Mn6NiAs2 (P-62m)

Mn6NiAs2 was built from Ti6NiAs2 (P-62m) by replacing Ti by Mn.

Method
We optimised the atoms and lattice with plane-wave PBEsol in our DFT code, keeping the symmetry. We then ran r2SCAN (VASP) on the result. For comparison we relaxed it with the hybrid HSE06 (our DFT code) and the machine-learned potential SevenNet-l3i5.

Computing times, on virtual CPUs of a shared AMD EPYC server
Method | k-points | One run
PBEsol (our DFT code) | 5×5×10 | 2.3 min on 1 CPU
r2SCAN (VASP) | 5×5×10 | not given
HSE06 (our DFT code) | 5×5×10 | 2.7 min on 16 CPUs
HISS (our DFT code) | 5×5×10 | 2.4 min on 16 CPUs
SevenNet-l3i5 | n/a | 1.1 s on 1 CPU
PBEsol+DMFT (w2dynamics) | 12×8×8 | not given
One run is the wall time to compute the 9-atom cell from scratch, at fixed geometry with those k-points, plus any analysis of its bands, orbitals and charges, which differs between methods. DMFT's k-points and times are for primitive cells, which can have fewer atoms, and one run covers its bands and all the iterations of its loop.

The formation energy's elemental references include antiferromagnetic fcc Mn. HSE06 tends to make a metal's bands too wide and its moments too large, so a GGA is often nearer to measurement. The density of states is a broadened average over interpolated bands, and can be 20% or more from the value at the Fermi level itself. Bulk Mn6NiAs2 was computed with parallel spins. At its relaxed geometry under PBEsol, one antiparallel start ends about 115 meV per magnetic atom higher, and no other order was tried.

Properties
Property | Method and value
Formation energy (eV/atom) | SevenNet-l3i5 gives −0.041
Spin moment per atom (μB) | HSE06 gives 3.06, r2SCAN gives 2.25
Volume per atom (Å³) | SevenNet-l3i5 gives 13.62
Bulk modulus (GPa) | SevenNet-l3i5 gives 152
Density of states at E_F (states/eV per atom) | HSE06 gives 0.33, r2SCAN gives 0.76

Dynamical mean-field theory (PBEsol+DMFT in w2dynamics; U = 6 eV and J = 0.76 eV on Mn d; U = 8.5 eV and J = 0.93 eV on Ni d; a static U of 2 eV on As p) describes the paramagnet at 600 K. Such results depend on U and J, and some true Mott insulators stay metals. The paramagnet is a bad metal, in which d electrons of Mn scatter too strongly to form quasiparticles, so it has no mass enhancement. It has unscreened d moments of up to 3.0 μB.

Stability
At 0 K, SevenNet-l3i5 finds it unstable, with imaginary vibration in a supercell of 72 atoms (down to 35i cm⁻¹).

Structure
Hexagonal, P-62m (No. 189), with a = 6.206 Å, c = 3.462 Å
Mn 3f (0, 0.3898, 0), 3g (0, 0.7511, 1/2)
Ni 1a (0, 0, 0)
As 2d (1/3, 2/3, 1/2)